Relaxed structures: KLaTl2I6

In KLaTl2I6, every Tl atom was replaced by Ag, In or Cs. Each began in the structure of KLaTl2I6, and the atoms and the lattice relaxed within its symmetry.

KLaTl2I6 (R3), relaxed in r2SCAN:
{"group": "R3", "cell": {"a": 8.724, "c": 22.472}, "sites": [["I", "9b", 0.0061, 0.3831, 0.2322], ["I", "9b", 0.0499, 0.6712, 0.0675], ["K", "3a", 0, 0, 0.9988], ["La", "3a", 0, 0, 0.49], ["Tl", "3a", 0, 0, 0.2894], ["Tl", "3a", 0, 0, 0.7998]]}

KLaAg2I6 (R3), unstable to distortion according to a learned potential, relaxed in PBEsol:
{"group": "R3", "cell": {"a": 7.836, "c": 21.098}, "sites": [["Ag", "3a", 0, 0, 0.308], ["Ag", "3a", 0, 0, 0.8192], ["I", "9b", 0.0307, 0.3411, 0.8914], ["I", "9b", 0.077, 0.7389, 0.3933], ["K", "3a", 0, 0, 0.0068], ["La", "3a", 0, 0, 0.4888]]}

KLaIn2I6 (R3), relaxed in PBEsol:
{"group": "R3", "cell": {"a": 8.544, "c": 21.825}, "sites": [["I", "9b", 0.0442, 0.3357, 0.1015], ["I", "9b", 0.059, 0.6863, 0.2693], ["In", "3a", 0, 0, 0.1959], ["In", "3a", 0, 0, 0.7092], ["K", "3a", 0, 0, 0.9956], ["La", "3a", 0, 0, 0.5098]]}

KLaCs2I6 (R3), relaxed in PBEsol (doubtful: two programs disagree under PBEsol):
{"group": "R3", "cell": {"a": 9.049, "c": 21.667}, "sites": [["Cs", "3a", 0, 0, 0.2678], ["Cs", "3a", 0, 0, 0.7745], ["I", "9b", 0.0095, 0.4225, 0.2392], ["I", "9b", 0.0924, 0.7269, 0.0743], ["K", "3a", 0, 0, 0.9993], ["La", "3a", 0, 0, 0.4951]]}

KLaCs2I6 (R3), held on the lattice of KLaTl2I6, relaxed in r2SCAN:
{"group": "R3", "cell": {"a": 8.722, "c": 22.486}, "sites": [["Cs", "3a", 0, 0, 0.2309], ["Cs", "3a", 0, 0, 0.7311], ["I", "9b", 0.0137, 0.582, 0.2559], ["I", "9b", 0.0934, 0.3353, 0.0944], ["K", "3a", 0, 0, 0.0046], ["La", "3a", 0, 0, 0.5055]]}

KLaCs2I6 (R3), held on the lattice of KLaTl2I6, relaxed in PBEsol:
{"group": "R3", "cell": {"a": 8.578, "c": 21.981}, "sites": [["Cs", "3a", 0, 0, 0.228], ["Cs", "3a", 0, 0, 0.7294], ["I", "9b", 0.0005, 0.4216, 0.7615], ["I", "9b", 0.0175, 0.5902, 0.2574], ["K", "3a", 0, 0, 0.0036], ["La", "3a", 0, 0, 0.5052]]}
